Relaxed structures: Li3FeN2

In Li3FeN2, one Li atom in 12 (next to 2 Fe, 4 Li and 4 N) was replaced by Al, Cu or Ag. All runs used one cell of 24 atoms, in which the atoms and the lattice relaxed.

Li3FeN2 (C2/c), spin-polarized, relaxed in PBE (VASP):
{"group": "C2/c", "cell": {"a": 6.686, "b": 9.508, "c": 4.657, "beta": 134.14}, "sites": [["Fe", "4e", 0, 0.0001, 0.25], ["Li", "4e", 0, 0.2567, 0.75], ["Li", "4e", 0, 0.257, 0.25], ["Li", "4e", 0, 0.4998, 0.75], ["N", "8f", 0.2206, 0.1141, 0.7206]]}

Cu substituting for Li (next to 2 Fe, 4 Li and 4 N) in Li3FeN2 (C2/c), 1 in 12, spin-polarized, relaxed in PBE (VASP):
24
Lattice="-3.2121 -2.3415 -4.2775 -5.349 2.3415 0.0482 2.1368 4.6827 -4.3254" pbc="T T T"
Li -4.224 3.505 -7.472
Li -2.144 1.171 -6.441
Li -2.145 3.476 -6.439
N -3.717 0.002 -5.72
N -3.734 4.671 -5.7
Li -5.403 1.166 -5.381
Li -5.416 3.512 -5.366
Li -0.071 3.517 -5.395
N -7.116 0.012 -4.685
N -1.759 2.338 -4.748
Fe -3.221 -1.171 -4.282
Fe -3.209 1.17 -4.285
Fe -3.202 3.512 -4.272
Fe -3.217 5.854 -4.27
N -4.659 2.353 -3.827
N 0.684 4.681 -3.85
Li -6.391 1.171 -3.157
Li -1.016 1.178 -3.188
Li -1.01 3.512 -3.189
N -2.696 -0.012 -2.853
N -2.703 4.686 -2.837
Cu -4.277 1.171 -2.113
Li -4.28 3.548 -2.116
Li -2.167 1.171 -1.07

Ag substituting for Li (next to 2 Fe, 4 Li and 4 N) in Li3FeN2 (C2/c), 1 in 12, spin-polarized, relaxed in PBE (VASP):
24
Lattice="-3.2416 -2.3839 -4.3724 -5.4424 2.3839 0.0825 2.1711 4.6986 -4.3948" pbc="T T T"
Li -4.347 3.494 -7.593
Li -2.188 1.149 -6.576
Li -2.212 3.436 -6.567
N -3.747 -0.027 -5.833
N -3.887 4.69 -5.7
Li -5.503 1.158 -5.495
Li -5.543 3.533 -5.463
Li -0.103 3.523 -5.494
N -1.814 2.355 -4.845
N -7.213 0.06 -4.608
Fe -3.265 1.166 -4.441
Fe -3.296 3.533 -4.352
Fe -3.184 -1.201 -4.334
Fe -3.347 5.899 -4.274
N -4.726 2.375 -4.003
N 0.696 4.708 -3.894
Li -1.066 1.187 -3.301
Li -1.07 3.533 -3.253
Li -6.392 1.183 -3.148
N -2.608 -0.077 -2.996
N -2.787 4.711 -2.877
Li -4.396 3.629 -2.146
Ag -4.135 1.183 -2.033
Li -2.022 1.183 -0.99
